Na2CuPS4 (I-42m)

Na2CuPS4 was built from Ag2CuSbS4 (I-42m) by replacing Ag by Na, then replacing Sb by P.

We optimised the atoms and lattice with plane-wave HSE06 in our DFT code, keeping the symmetry. We then ran G0W0@HSE06 (VASP) on the result. For comparison we relaxed it with r2SCAN (our DFT code).

Computing times, on virtual CPUs of a shared AMD EPYC server
Method | k-points | One run
HSE06 (our DFT code) | 5×5×5 | 78 s on 2 CPUs
r2SCAN (our DFT code) | 5×5×5 | 33 s on 1 CPU
mBJ (VASP) | 5×5×5 | not given
TASK (GPAW) | 5×5×5 | not given
HSEsol (our DFT code) | 3×3×3 | 51 s on 1 CPU
G0W0@HSE06 (VASP) | 2×2×2 | not given
evGW0@r2SCAN (VASP) | 2×2×2 | not given
One run is the wall time to compute the 8-atom cell from scratch, at fixed geometry with those k-points, plus any analysis of its bands, orbitals and charges, which differs between methods. Semilocal runs correct the energies, forces and stresses of HSEsol (our DFT code) for a coarse k-mesh, and a single run's time leaves them out.

A machine-learned potential finds that this structure, once disturbed, distorts and gains at least 31 meV per atom. The G0W0@HSE06 gap is rough, as its basis and k-mesh aren't fully converged. The formation energy's elemental references include orthorhombic P and the S8 molecule.

The crystal is tetragonal, I-42m (No. 121), with a = 5.310 Å, c = 12.548 Å. Its sites are S 8i (0.222, 0.222, 0.4046); Cu 2a (0, 0, 0); Na 4d (0, 1/2, 1/4); P 2b (0, 0, 1/2). Na has 4 S at 2.71 Å; Cu has 4 S at 2.40 Å; P has 4 S at 2.05 Å.

Property | HSE06 | G0W0@HSE06 | r2SCAN
Band gap (eV) | 2.70 | 3.17 | 1.70
Formation energy (eV/atom) | −0.696 | n/a | −0.730
Volume per atom (Å³) | 22.11 | n/a | 21.65
Harmonic-mean electron mass (m_e) | n/a | n/a | 0.582
Highest TO phonon at Γ (cm⁻¹) | 544 | n/a | 521

The self-consistent evGW0@r2SCAN in the program VASP gives a band gap of 2.79 eV. mBJ in the program VASP disagrees on the harmonic-mean electron mass, giving 0.783 m_e.

At 0 K, HSE06 finds no imaginary vibration at the zone centre, though PBEsol in our DFT code finds it unstable against strain.